Tetragonal IrPtCo3Al5 from first principles

This crystal was derived from IrPtNi3Al5 (P4mm; itself made from NiAl by substitution) by replacing Ni by Co.

The geometry is from r2SCAN (VASP, 500 eV cutoff) under symmetry constraints. Single-point runs followed with the hybrid HSE06 (VASP). Values from the machine-learned potential MACE-MPA-0 follow a separate relaxation.

Computing times, on virtual CPUs of a shared Intel Xeon server
Method | k-points | One run
r2SCAN (VASP) | 11×11×2 | 6.6 min on 2 CPUs
HSE06 (VASP) | 10×10×2 | 8.6 min on 16 CPUs
MACE-MPA-0 | n/a | under 1 s on 1 CPU
One run is the wall time to compute the 10-atom cell from scratch, at fixed geometry with those k-points, plus any analysis of its bands, orbitals and charges, which differs between methods. HSE06 (VASP) takes its exact exchange from every second k-point along each axis.

The properties listed below are for a state with no moment on Co. HSE06 tends to make a metal's bands too wide and its moments too large, so a GGA is often nearer to measurement. The density of states is a broadened average over interpolated bands, and can be 20% or more from the value at the Fermi level itself.

Formation energy (eV/atom): r2SCAN gives −0.738, MACE-MPA-0 gives −0.734
Volume per atom (Å³): r2SCAN gives 12.37, MACE-MPA-0 gives 12.63
Bulk modulus (GPa): MACE-MPA-0 gives 205
Density of states at E_F (states/eV per atom): r2SCAN gives 0.33, HSE06 gives 0.12

It has no band gap in r2SCAN, and the states at the Fermi level are mainly Co d. It has none in HSE06 either. With 15×15×3 k-points in place of 11×11×2, r2SCAN gives a density of states at E_F of 0.30 states/eV per atom. RPA@r2SCAN in the program VASP has no result, as it didn't converge within the allowed steps.

At 0 K, MACE-MPA-0 finds no imaginary vibration in a supercell of 40 atoms.

Tetragonal, P4mm (No. 99), with a = 2.846 Å, c = 15.264 Å
Al 1b (1/2, 1/2, 0.1089), 1b (1/2, 1/2, 0.3199), 1b (1/2, 1/2, 0.5051), 1b (1/2, 1/2, 0.6902), 1b (1/2, 1/2, 0.8762)
Co 1a (0, 0, 0.4133), 1a (0, 0, 0.5975), 1a (0, 0, 0.7831)
Ir 1a (0, 0, 0.2154)
Pt 1a (0, 0, 0.9904)